Relaxed structures: Sr4TiSnO8

In Sr4TiSnO8, every Ti atom was replaced by Ge or Pb. Each began in the structure of Sr4TiSnO8, and the atoms and the lattice relaxed within its symmetry.

Sr4TiSnO8 (C2/m), relaxed in PBEsol:
{"group": "C2/m", "cell": {"a": 12.471, "b": 5.592, "c": 5.638, "beta": 90.02}, "sites": [["O", "4i", 0.1586, 0.5, 0.4687], ["O", "4i", 0.1645, 0, 0.0307], ["O", "8j", 0.0098, 0.2562, 0.7433], ["Sn", "2a", 0, 0, 0], ["Sr", "4i", 0.1449, 0.5, 0.0112], ["Sr", "4i", 0.1469, 0, 0.4926], ["Ti", "2d", 0, 0.5, 0.5]]}

Sr4SnGeO8 (started in C2/m), relaxed in r2SCAN:
{"group": "Cmmm", "cell": {"a": 5.565, "b": 12.517, "c": 5.562}, "sites": [["Ge", "2c", 0, 0.5, 0.5], ["O", "4i", 0, 0.1632, 0], ["O", "4j", 0, 0.3461, 0.5], ["O", "8o", 0.2412, 0.5, 0.2597], ["Sn", "2a", 0, 0, 0], ["Sr", "4i", 0, 0.3561, 0], ["Sr", "4j", 0, 0.1472, 0.5]]}

Sr4SnPbO8 (C2/m), unstable to distortion according to a learned potential, relaxed in r2SCAN:
{"group": "C2/m", "cell": {"a": 12.462, "b": 5.823, "c": 5.985, "beta": 90.17}, "sites": [["O", "4i", 0.1625, 0, 0.9342], ["O", "4i", 0.1679, 0.5, 0.567], ["O", "8j", 0.0255, 0.2445, 0.2431], ["Pb", "2d", 0, 0.5, 0.5], ["Sn", "2a", 0, 0, 0], ["Sr", "4i", 0.1455, 0, 0.5177], ["Sr", "4i", 0.148, 0.5, 0.9857]]}

Sr4SnPbO8 (C2/m), held on the lattice of Sr4TiSnO8, relaxed in PBEsol:
{"group": "C2/m", "cell": {"a": 12.471, "b": 5.592, "c": 5.638, "beta": 90.02}, "sites": [["O", "4i", 0.1636, 0, 0.0644], ["O", "4i", 0.1693, 0.5, 0.4364], ["O", "8j", 0.0304, 0.2454, 0.7565], ["Pb", "2d", 0, 0.5, 0.5], ["Sn", "2a", 0, 0, 0], ["Sr", "4i", 0.1491, 0, 0.4912], ["Sr", "4i", 0.1519, 0.5, 0.0072]]}

Sr4SnPbO8 (C2/m), held on the lattice of Sr4TiSnO8, relaxed in r2SCAN:
{"group": "C2/m", "cell": {"a": 12.61, "b": 5.612, "c": 5.616, "beta": 90.0}, "sites": [["O", "4i", 0.1629, 0, 0.0562], ["O", "4i", 0.1685, 0.5, 0.4445], ["O", "8j", 0.0256, 0.2452, 0.7562], ["Pb", "2d", 0, 0.5, 0.5], ["Sn", "2a", 0, 0, 0], ["Sr", "4i", 0.1488, 0, 0.4927], ["Sr", "4i", 0.1515, 0.5, 0.0055]]}
